Relaxed structures: Al2NP

Films of Al2NP with (11-20) faces were cut to different thicknesses. Each has the bulk's composition, and bare surfaces. Indices refer to the conventional cell of the ordered crystal (P3m1). The in-plane lattice was held at the bulk's, and all atoms relaxed.

The (11-20) surface of Al2NP (P3m1), 12.2 Å film, relaxed in PBE:
28
Lattice="5.7931 0 0 0 6.0429 0 0 0 23.4685" pbc="T T F"
P 3.585 5.227 5.93
Al 2.517 3.364 6.693
N 0.769 3.297 7.183
Al 5.545 4.83 7.237
Al 2.598 5.962 7.988
P 3.68 1.942 8.052
N 0.714 0.028 8.429
Al 0.267 2.009 8.456
P 3.717 4.982 9.828
Al 2.719 2.914 9.933
N 0.81 2.951 10.133
Al 0.349 4.963 10.098
Al 0.349 1.947 11.734
P 3.757 1.943 11.734
Al 2.779 5.932 11.734
N 0.847 5.952 11.734
N 0.81 2.951 13.335
Al 0.349 4.963 13.371
Al 2.719 2.914 13.535
P 3.717 4.982 13.64
N 0.714 0.028 15.04
Al 0.267 2.009 15.012
P 3.68 1.942 15.416
Al 2.598 5.962 15.481
Al 5.545 4.83 16.231
N 0.769 3.297 16.286
Al 2.517 3.364 16.775
P 3.585 5.227 17.539

The (11-20) surface of Al2NP (P3m1), 15.7 Å film, relaxed in PBE:
36
Lattice="5.7931 0 0 0 6.0429 0 0 0 26.958" pbc="T T F"
P 3.528 5.248 5.935
Al 2.448 3.403 6.724
N 0.715 3.348 7.275
Al 5.452 4.864 7.325
P 3.637 1.961 8.039
Al 2.535 5.996 7.981
N 0.671 0.068 8.491
Al 0.217 2.038 8.527
P 3.706 4.991 9.778
Al 2.693 2.937 9.922
N 0.796 2.974 10.217
Al 0.326 4.986 10.158
P 3.771 1.94 11.676
Al 2.776 5.944 11.683
Al 0.357 1.948 11.82
N 0.854 5.959 11.805
N 0.856 2.933 13.479
Al 2.77 2.909 13.479
Al 0.382 4.944 13.479
P 3.786 4.947 13.479
Al 0.357 1.948 15.138
N 0.854 5.959 15.153
P 3.771 1.94 15.282
Al 2.776 5.944 15.275
N 0.796 2.974 16.741
Al 0.326 4.986 16.8
Al 2.693 2.937 17.036
P 3.706 4.991 17.18
Al 0.217 2.038 18.431
N 0.671 0.068 18.467
P 3.637 1.961 18.919
Al 2.535 5.996 18.977
Al 5.452 4.864 19.633
N 0.715 3.348 19.683
Al 2.448 3.403 20.234
P 3.528 5.248 21.023
